Relaxed structures: Y5SbP4

In Y5SbP4, every Y atom was replaced by Sc or La. Each began in the structure of Y5SbP4, and the atoms and the lattice relaxed within its symmetry.

Y5SbP4 (Immm), relaxed in r2SCAN+SOC:
{"group": "Immm", "cell": {"a": 4.069, "b": 5.817, "c": 20.523}, "sites": [["P", "4j", 0, 0.5, 0.2036], ["P", "4j", 0, 0.5, 0.3987], ["Sb", "2d", 0, 0.5, 0], ["Y", "2a", 0, 0, 0], ["Y", "4i", 0, 0, 0.1985], ["Y", "4i", 0, 0, 0.3903]]}

Y5SbP4 (Immm), relaxed in HSE12s:
{"group": "Immm", "cell": {"a": 4.058, "b": 5.804, "c": 20.475}, "sites": [["P", "4j", 0, 0.5, 0.2038], ["P", "4j", 0, 0.5, 0.3988], ["Sb", "2d", 0, 0.5, 0], ["Y", "2a", 0, 0, 0], ["Y", "4i", 0, 0, 0.1984], ["Y", "4i", 0, 0, 0.3901]]}

Sc5SbP4 (Immm), relaxed in PBEsol:
{"group": "Immm", "cell": {"a": 3.747, "b": 5.4, "c": 19.091}, "sites": [["P", "4j", 0, 0.5, 0.2048], ["P", "4j", 0, 0.5, 0.3994], ["Sb", "2d", 0, 0.5, 0], ["Sc", "2a", 0, 0, 0], ["Sc", "4i", 0, 0, 0.198], ["Sc", "4i", 0, 0, 0.3875]]}

Sc5SbP4 (Immm), relaxed in HSE06:
{"group": "Immm", "cell": {"a": 3.798, "b": 5.459, "c": 19.248}, "sites": [["P", "4j", 0, 0.5, 0.2046], ["P", "4j", 0, 0.5, 0.3989], ["Sb", "2d", 0, 0.5, 0], ["Sc", "2a", 0, 0, 0], ["Sc", "4i", 0, 0, 0.198], ["Sc", "4i", 0, 0, 0.3882]]}

Sc5SbP4 (Immm), relaxed in HSE12s:
{"group": "Immm", "cell": {"a": 3.8, "b": 5.463, "c": 19.261}, "sites": [["P", "4j", 0, 0.5, 0.2046], ["P", "4j", 0, 0.5, 0.3989], ["Sb", "2d", 0, 0.5, 0], ["Sc", "2a", 0, 0, 0], ["Sc", "4i", 0, 0, 0.1979], ["Sc", "4i", 0, 0, 0.3881]]}

La5SbP4 (Immm), relaxed in r2SCAN+SOC:
{"group": "Immm", "cell": {"a": 4.343, "b": 6.195, "c": 21.843}, "sites": [["La", "2a", 0, 0, 0], ["La", "4i", 0, 0, 0.1986], ["La", "4i", 0, 0, 0.3913], ["P", "4j", 0, 0.5, 0.2032], ["P", "4j", 0, 0.5, 0.3986], ["Sb", "2d", 0, 0.5, 0]]}

La5SbP4 (Immm), relaxed in HSE06:
{"group": "Immm", "cell": {"a": 4.326, "b": 6.17, "c": 21.759}, "sites": [["La", "2a", 0, 0, 0], ["La", "4i", 0, 0, 0.1986], ["La", "4i", 0, 0, 0.3914], ["P", "4j", 0, 0.5, 0.2032], ["P", "4j", 0, 0.5, 0.3986], ["Sb", "2d", 0, 0.5, 0]]}

La5SbP4 (Immm), relaxed in HSE12s:
{"group": "Immm", "cell": {"a": 4.328, "b": 6.175, "c": 21.779}, "sites": [["La", "2a", 0, 0, 0], ["La", "4i", 0, 0, 0.1986], ["La", "4i", 0, 0, 0.3913], ["P", "4j", 0, 0.5, 0.2032], ["P", "4j", 0, 0.5, 0.3987], ["Sb", "2d", 0, 0.5, 0]]}

Sc5SbP4 (Immm), held on the lattice of Y5SbP4, relaxed in r2SCAN:
{"group": "Immm", "cell": {"a": 4.07, "b": 5.818, "c": 20.523}, "sites": [["P", "4j", 0, 0.5, 0.2034], ["P", "4j", 0, 0.5, 0.3967], ["Sb", "2d", 0, 0.5, 0], ["Sc", "2a", 0, 0, 0], ["Sc", "4i", 0, 0, 0.1979], ["Sc", "4i", 0, 0, 0.387]]}

Sc5SbP4 (Immm), held on the lattice of Y5SbP4, relaxed in PBEsol:
{"group": "Immm", "cell": {"a": 4.006, "b": 5.734, "c": 20.266}, "sites": [["P", "4j", 0, 0.5, 0.204], ["P", "4j", 0, 0.5, 0.3973], ["Sb", "2d", 0, 0.5, 0], ["Sc", "2a", 0, 0, 0], ["Sc", "4i", 0, 0, 0.1981], ["Sc", "4i", 0, 0, 0.3862]]}

Sc5SbP4 (Immm), held on the lattice of Y5SbP4, relaxed in HSE06:
{"group": "Immm", "cell": {"a": 4.058, "b": 5.802, "c": 20.466}, "sites": [["P", "4j", 0, 0.5, 0.2036], ["P", "4j", 0, 0.5, 0.3968], ["Sb", "2d", 0, 0.5, 0], ["Sc", "2a", 0, 0, 0], ["Sc", "4i", 0, 0, 0.1977], ["Sc", "4i", 0, 0, 0.3871]]}

Sc5SbP4 (Immm), held on the lattice of Y5SbP4, relaxed in HSE12s:
{"group": "Immm", "cell": {"a": 4.058, "b": 5.804, "c": 20.475}, "sites": [["P", "4j", 0, 0.5, 0.2036], ["P", "4j", 0, 0.5, 0.3967], ["Sb", "2d", 0, 0.5, 0], ["Sc", "2a", 0, 0, 0], ["Sc", "4i", 0, 0, 0.1977], ["Sc", "4i", 0, 0, 0.387]]}
